Relaxed structures: ZnO

Biaxial strain was applied to ZnO in the (10-10) plane. Positive strain is tensile. The atoms and the rest of the lattice relaxed, so that the only stress is the imposed one.

ZnO (P63mc), -0.8% biaxial strain in the (10-10) plane, relaxed in r2SCAN (VASP):
{"group": "Cmc2_1", "cell": {"a": 3.213, "b": 5.666, "c": 5.189}, "sites": [["O", "4a", 0, 0.3356, 0.6198], ["Zn", "4a", 0, 0.334, 0.0012]]}

ZnO (P63mc), -0.8% biaxial strain in the (10-10) plane, relaxed in PBEsol (Quantum ESPRESSO):
{"group": "Cmc2_1", "cell": {"a": 3.205, "b": 5.65, "c": 5.174}, "sites": [["O", "4a", 0, 0.3353, 0.6198], ["Zn", "4a", 0, 0.3343, 0.0012]]}

ZnO (P63mc), -0.8% biaxial strain in the (10-10) plane, relaxed in LDA (GPAW):
{"group": "Cmc2_1", "cell": {"a": 3.15, "b": 5.554, "c": 5.097}, "sites": [["O", "4a", 0, 0.3353, 0.6202], ["Zn", "4a", 0, 0.3344, 0.0008]]}

ZnO (P63mc), -0.8% biaxial strain in the (10-10) plane, relaxed in AM05 (SIESTA):
{"group": "Cmc2_1", "cell": {"a": 3.218, "b": 5.669, "c": 5.14}, "sites": [["O", "4a", 0, 0.3353, 0.6185], ["Zn", "4a", 0, 0.3341, 0.0025]]}

ZnO (P63mc), +0.8% biaxial strain in the (10-10) plane, relaxed in r2SCAN (VASP):
{"group": "Cmc2_1", "cell": {"a": 3.264, "b": 5.561, "c": 5.273}, "sites": [["O", "4a", 0, 0.3314, 0.8777], ["Zn", "4a", 0, 0.3324, 0.5013]]}

ZnO (P63mc), +0.8% biaxial strain in the (10-10) plane, relaxed in PBEsol (Quantum ESPRESSO):
{"group": "Cmc2_1", "cell": {"a": 3.257, "b": 5.545, "c": 5.257}, "sites": [["O", "4a", 0, 0.3313, 0.8779], ["Zn", "4a", 0, 0.3324, 0.5011]]}

ZnO (P63mc), +0.8% biaxial strain in the (10-10) plane, relaxed in LDA (GPAW):
{"group": "Cmc2_1", "cell": {"a": 3.201, "b": 5.45, "c": 5.18}, "sites": [["O", "4a", 0, 0.3314, 0.8775], ["Zn", "4a", 0, 0.3323, 0.5015]]}

ZnO (P63mc), +0.8% biaxial strain in the (10-10) plane, relaxed in AM05 (SIESTA):
{"group": "Cmc2_1", "cell": {"a": 3.27, "b": 5.574, "c": 5.223}, "sites": [["O", "4a", 0, 0.3309, 0.8793], ["Zn", "4a", 0, 0.3332, 0.4997]]}

ZnO (P63mc), +1.6% biaxial strain in the (10-10) plane, relaxed in r2SCAN (VASP):
{"group": "Cmc2_1", "cell": {"a": 3.29, "b": 5.512, "c": 5.314}, "sites": [["O", "4a", 0, 0.3291, 0.8767], ["Zn", "4a", 0, 0.332, 0.5023]]}

ZnO (P63mc), +1.6% biaxial strain in the (10-10) plane, relaxed in PBEsol (Quantum ESPRESSO):
{"group": "Cmc2_1", "cell": {"a": 3.283, "b": 5.493, "c": 5.299}, "sites": [["O", "4a", 0, 0.3293, 0.8769], ["Zn", "4a", 0, 0.3314, 0.5021]]}

ZnO (P63mc), +1.6% biaxial strain in the (10-10) plane, relaxed in LDA (GPAW):
{"group": "Cmc2_1", "cell": {"a": 3.227, "b": 5.399, "c": 5.221}, "sites": [["O", "4a", 0, 0.3293, 0.6235], ["Zn", "4a", 0, 0.3313, 0.9975]]}

ZnO (P63mc), +1.6% biaxial strain in the (10-10) plane, relaxed in AM05 (SIESTA):
{"group": "Cmc2_1", "cell": {"a": 3.296, "b": 5.52, "c": 5.265}, "sites": [["O", "4a", 0, 0.3292, 0.8782], ["Zn", "4a", 0, 0.3319, 0.5008]]}

ZnO (P63mc), +1.6% biaxial strain in the (10-10) plane, other dimensions held, relaxed in r2SCAN (VASP):
{"group": "Cmc2_1", "cell": {"a": 3.29, "b": 5.609, "c": 5.314}, "sites": [["O", "4a", 0, 0.3308, 0.8778], ["Zn", "4a", 0, 0.3335, 0.5012]]}

ZnO (P63mc), +1.6% biaxial strain in the (10-10) plane, other dimensions held, relaxed in PBEsol (Quantum ESPRESSO):
{"group": "Cmc2_1", "cell": {"a": 3.283, "b": 5.597, "c": 5.299}, "sites": [["O", "4a", 0, 0.3316, 0.8781], ["Zn", "4a", 0, 0.3325, 0.5009]]}

ZnO (P63mc), +1.6% biaxial strain in the (10-10) plane, other dimensions held, relaxed in LDA (GPAW):
{"group": "Cmc2_1", "cell": {"a": 3.227, "b": 5.501, "c": 5.221}, "sites": [["O", "4a", 0, 0.3316, 0.6223], ["Zn", "4a", 0, 0.3324, 0.9987]]}

ZnO (P63mc), +1.6% biaxial strain in the (10-10) plane, other dimensions held, relaxed in AM05 (SIESTA):
{"group": "Cmc2_1", "cell": {"a": 3.296, "b": 5.618, "c": 5.265}, "sites": [["O", "4a", 0, 0.3315, 0.8793], ["Zn", "4a", 0, 0.3325, 0.4997]]}
